Relaxed structures: In2Se

Biaxial strain was applied to In2Se in the (100) plane. Positive strain is tensile. The atoms and the rest of the lattice relaxed, so that the only stress is the imposed one.

In2Se (C2/m), -2.4% biaxial strain in the (100) plane, relaxed in PBEsol (VASP):
{"group": "C2/m", "cell": {"a": 12.087, "b": 4.243, "c": 7.77, "beta": 128.16}, "sites": [["In", "4i", 0.1018, 0, 0.4436], ["In", "4i", 0.2076, 0, 0.1746], ["Se", "4i", 0.0758, 0.5, 0.8552]]}

In2Se (C2/m), -1.2% biaxial strain in the (100) plane, relaxed in PBEsol (VASP):
{"group": "C2/m", "cell": {"a": 11.954, "b": 4.296, "c": 7.865, "beta": 129.18}, "sites": [["In", "4i", 0.1076, 0, 0.4514], ["In", "4i", 0.1986, 0, 0.1623], ["Se", "4i", 0.0727, 0.5, 0.8458]]}

In2Se (C2/m), +1.2% biaxial strain in the (100) plane, relaxed in PBEsol (VASP):
{"group": "C2/m", "cell": {"a": 11.844, "b": 4.4, "c": 8.056, "beta": 130.82}, "sites": [["In", "4i", 0.1108, 0, 0.4518], ["In", "4i", 0.1926, 0, 0.1534], ["Se", "4i", 0.071, 0.5, 0.8411]]}

In2Se (C2/m), +2.4% biaxial strain in the (100) plane, relaxed in PBEsol (VASP):
{"group": "C2/m", "cell": {"a": 11.818, "b": 4.452, "c": 8.152, "beta": 131.55}, "sites": [["In", "4i", 0.1115, 0, 0.4508], ["In", "4i", 0.1919, 0, 0.1515], ["Se", "4i", 0.0705, 0.5, 0.8408]]}

In2Se (C2/m), +2.4% biaxial strain in the (100) plane, other dimensions held, relaxed in PBEsol (VASP):
{"group": "C2/m", "cell": {"a": 12.001, "b": 4.452, "c": 8.152, "beta": 130.73}, "sites": [["In", "4i", 0.1066, 0, 0.4444], ["In", "4i", 0.1951, 0, 0.1549], ["Se", "4i", 0.0721, 0.5, 0.843]]}
